Computed properties of Be2HgSe3 (Cc)

This crystal was derived from Be2ZnSe3 (Cc) by replacing Zn by Hg.

How was it computed?
HSE06: hybrid DFT (VASP), gave the structure
r2SCAN: meta-GGA DFT (VASP), relaxed for itself
PET-OMAD-S+D3(BJ): machine-learned potential, relaxed for itself

Computing times, on virtual CPUs of a shared Intel Xeon server
Method | k-points | One run
HSE06 (VASP) | 3×3×3 | 3.8 min on 8 CPUs
r2SCAN (VASP) | 5×5×4 | 3.5 min on 4 CPUs
TPSS (VASP) | 5×5×4 | 8.9 min on 2 CPUs
HLE17 (VASP) | 5×5×4 | 13 min on 1 CPU
PBEsol0 (VASP) | 3×3×2 | 1.8 min on 8 CPUs
PET-OMAD-S+D3(BJ) | n/a | under 1 s on 1 CPU
One run is the wall time to compute the 12-atom cell from scratch, at fixed geometry with those k-points, plus any analysis of its bands, orbitals and charges, which differs between methods. Semilocal runs correct the energies, forces and stresses of HSE06 (VASP) for a coarse k-mesh, and a single run's time leaves them out.

Spin-orbit coupling is left out of the properties listed below, though the crystal holds Hg. The HSE06 k-mesh is coarse, which can put its gap about 0.05 eV off.

What does the calculation predict?
Property | HSE06 | r2SCAN | PET-OMAD-S+D3(BJ)
Band gap (eV) | 2.59 | 2.03 | n/a
Formation energy (eV/atom) | −0.682 | −0.663 | −0.534
Volume per atom (Å³) | 20.42 | 20.60 | 19.38
Bulk modulus (GPa) | n/a | n/a | 70
Harmonic-mean electron mass (m_e) | n/a | 0.212 | n/a
Harmonic-mean hole mass (m_e) | n/a | 0.42 | n/a

In HSE06 the gap is direct; the valence edge is mainly Se p; the conduction edge is mainly Se s, Hg s and Se p.

What is known of its stability?
At 0 K, PET-OMAD-S+D3(BJ) finds no imaginary vibration at the zone centre.

Where are the atoms?
The crystal is monoclinic (Cc). Its primitive cell in fractional coordinates:
a, b, c = 6.723, 6.723, 6.619 Å; α, β, γ = 98.91°, 98.91°, 120.45°
Be 0.5856 0.4172 0.9979
Be 0.4172 0.5856 0.4979
Be 0.2536 0.7364 0.9952
Be 0.7364 0.2536 0.4952
Hg 0.9173 0.0925 0.0091
Hg 0.0925 0.9173 0.5091
Se 0.9541 0.7384 0.0925
Se 0.7384 0.9541 0.5925
Se 0.1271 0.5793 0.6334
Se 0.5793 0.1271 0.1334
Se 0.3381 0.497 0.1386
Se 0.497 0.3381 0.6386

Be has 4 Se at 2.21 to 2.31 Å; Hg has 4 Se at 2.62 to 2.64 Å.